Relaxed structures: MoN

Biaxial strain was applied to MoN in the (10-10) plane. Positive strain is tensile. The atoms and the rest of the lattice relaxed, so that the only stress is the imposed one.

MoN (P63/mmc), -1.6% biaxial strain in the (10-10) plane, relaxed in PBE:
{"group": "Cmcm", "cell": {"a": 2.814, "b": 5.009, "c": 11.217}, "sites": [["Mo", "4a", 0, 0, 0], ["Mo", "4c", 0, 0.002, 0.25], ["N", "8f", 0, 0.3302, 0.6289]]}

MoN (P63/mmc), -0.8% biaxial strain in the (10-10) plane, relaxed in PBE:
{"group": "Cmcm", "cell": {"a": 2.836, "b": 4.98, "c": 11.308}, "sites": [["Mo", "4a", 0, 0, 0], ["Mo", "4c", 0, 0.001, 0.25], ["N", "8f", 0, 0.3319, 0.6291]]}

MoN (P63/mmc), +0.8% biaxial strain in the (10-10) plane, relaxed in PBE:
{"group": "Cmcm", "cell": {"a": 2.882, "b": 4.926, "c": 11.49}, "sites": [["Mo", "4a", 0, 0, 0], ["Mo", "4c", 0, 0.0009, 0.75], ["N", "8f", 0, 0.3347, 0.6295]]}

MoN (P63/mmc), +1.6% biaxial strain in the (10-10) plane, relaxed in PBE:
{"group": "Cmcm", "cell": {"a": 2.905, "b": 4.902, "c": 11.582}, "sites": [["Mo", "4a", 0, 0, 0], ["Mo", "4c", 0, 0.0018, 0.75], ["N", "8f", 0, 0.3359, 0.6297]]}

MoN (P63/mmc), +1.6% biaxial strain in the (10-10) plane, other dimensions held, relaxed in PBE:
{"group": "Cmcm", "cell": {"a": 2.905, "b": 4.953, "c": 11.582}, "sites": [["Mo", "4a", 0, 0, 0], ["Mo", "4c", 0, 0.0011, 0.75], ["N", "8f", 0, 0.3348, 0.6297]]}
